Crystal record: WTa3Co7Cu (P3m1)

WTa3Co7Cu was modelled from TiTa3Co7Cu (P3m1; itself made from TaCo2 by substitution) by replacing Ti by W.

Structure relaxed by PBEsol in the program VASP. Also run on that structure: r2SCAN (GPAW) and mBEEF (VASP). Relaxed separately: the machine-learned potential PET-OMat-S.

Computing times, on virtual CPUs of a shared Intel Xeon server
Method | k-points | One run
PBEsol (VASP) | 8×8×4 | not given
r2SCAN (GPAW) | 8×8×4 | 13 min on 8 CPUs
mBEEF (VASP) | 8×8×4 | not given
PET-OMat-S | n/a | under 1 s on 1 CPU
PBEsol+DMFT (w2dynamics) | 8×8×4 | not given
One run is the wall time to compute the 12-atom cell from scratch, at fixed geometry with those k-points, plus any analysis of its bands, orbitals and charges, which differs between methods. DMFT's k-points and times are for primitive cells, which can have fewer atoms, and one run covers its bands and all the iterations of its loop.

mBEEF is a meta-GGA that was fitted to molecules, solids and adsorption together. The density of states is a broadened average over interpolated bands, and can be 20% or more from the value at the Fermi level itself. The spins were started parallel, and another order may lie lower. The k-mesh alone can make changes of about 3% in the density of states, so its trend here is hardly resolved.

Trigonal, P3m1 (No. 156), with a = 4.714 Å, c = 7.585 Å
W 1b (1/3, 2/3, 0.437)
Co 3d (0.1696, 0.3391, 0.752), 3d (0.3372, 0.1686, 0.247), 1a (0, 0, 0.998)
Cu 1a (0, 0, 0.500)
Ta 1c (2/3, 1/3, 0.559), 1c (2/3, 1/3, 0.939), 1b (1/3, 2/3, 0.068)

At 0 K, PET-OMat-S finds it unstable, with imaginary vibration at the zone centre (down to 35i cm⁻¹).

Property | Method and value
Formation energy (eV/atom) | PBEsol gives −0.142, PET-OMat-S gives −0.108
Spin moment per atom (μB) | PBEsol gives 0.21, r2SCAN gives 0.87, mBEEF gives 0.78
Volume per atom (Å³) | PBEsol gives 12.17, PET-OMat-S gives 12.60
Bulk modulus (GPa) | PET-OMat-S gives 219
Density of states within 0.4 eV of E_F (states/eV per atom) | PBEsol gives 1.38, r2SCAN gives 1.00, mBEEF gives 0.93

It has no band gap in PBEsol, and the states at the Fermi level are mainly Co d. Dynamical mean-field theory (PBEsol+DMFT in w2dynamics; U = 7.3 eV and J = 0.88 eV on Co d; U = 9.4 eV and J = 0.98 eV on Cu d) describes the paramagnet at 600 K. Such results depend on U and J. The paramagnet is a Fermi liquid. It has a mass enhancement of 1.4 and no large unscreened d moment.